Trigonal Sb10Se3 from first principles

Sb10Se3 was built from Sb10Te3 (R-3m) by replacing Te by Se.

VASP relaxed the cell in PBE+D3(BJ), with PBE PAW potentials (Se, Sb), a 370 eV cutoff, Gaussian smearing of 0.1 eV.

Computing times, on virtual CPUs of a shared server
Method | k-points | Work | Runs | Total CPU time
PBE+D3(BJ) (VASP) | 8×8×8 | 4 cells of 13 atoms, relaxed | 35 | 3.9 h
r2SCAN+rVV10 (VASP) | 8×8×8 | 4 cells of 13 atoms, fixed geometry | 15 | 11 h
HSE03 (VASP) | 4×4×4 | 2 cells of 13 atoms, fixed geometry | 2 | 6 h
This crystal was computed as one of a series. A total includes any relaxation, mostly from another method's geometry, and further runs for band edges, spin states, other properties or references, whose cells and meshes can differ.

The density of states is a broadened average over interpolated bands, and can be 20% or more from the value at the Fermi level itself.

{"space_group": "R-3m (No. 166, hexagonal axes)", "abc_angstrom": [4.234, 4.234, 71.233], "angles": [90, 90, 120], "sites": [["Sb", "6c", 0, 0, 0.3091], ["Sb", "6c", 0, 0, 0.0753], ["Sb", "6c", 0, 0, 0.2359], ["Sb", "6c", 0, 0, 0.4623], ["Sb", "6c", 0, 0, 0.1511], ["Se", "3a", 0, 0, 0], ["Se", "6c", 0, 0, 0.3781]]}

Property | PBE+D3(BJ)
Formation energy (eV/atom) | −0.099
Volume per atom (Å³) | 28.35
Density of states within 0.4 eV of E_F (states/eV per atom) | 0.19

It has no band gap in PBE+D3(BJ), and the states at the Fermi level are mainly Sb p.